Relaxed structures: InGaN2

In InGaN2, every In atom was replaced by Sc or Y. Each began in the structure of InGaN2, and the atoms and the lattice relaxed within its symmetry.

ScGaN2 (P3m1), relaxed in PBEsol (VASP):
{"group": "P3m1", "cell": {"a": 3.359, "c": 5.235}, "sites": [["Ga", "1a", 0, 0, 0.9984], ["N", "1a", 0, 0, 0.3696], ["N", "1b", "1/3", "2/3", 0.8949], ["Sc", "1b", "1/3", "2/3", 0.4871]]}

YGaN2 (P3m1), relaxed in LDA (CP2K):
{"group": "P3m1", "cell": {"a": 3.494, "c": 5.409}, "sites": [["Ga", "1a", 0, 0, 0.001], ["N", "1a", 0, 0, 0.3538], ["N", "1b", "1/3", "2/3", 0.9091], ["Y", "1b", "1/3", "2/3", 0.486]]}

YGaN2 (P3m1), held on the lattice of InGaN2, relaxed in PBEsol (VASP):
{"group": "P3m1", "cell": {"a": 3.354, "c": 5.5}, "sites": [["Ga", "1a", 0, 0, 0.002], ["N", "1a", 0, 0, 0.3449], ["N", "1b", "1/3", "2/3", 0.9065], ["Y", "1b", "1/3", "2/3", 0.4966]]}

YGaN2 (P3m1), held on the lattice of InGaN2, relaxed in LDA (CP2K):
{"group": "P3m1", "cell": {"a": 3.336, "c": 5.482}, "sites": [["Ga", "1a", 0, 0, 0.0016], ["N", "1a", 0, 0, 0.3454], ["N", "1b", "1/3", "2/3", 0.9059], ["Y", "1b", "1/3", "2/3", 0.4971]]}
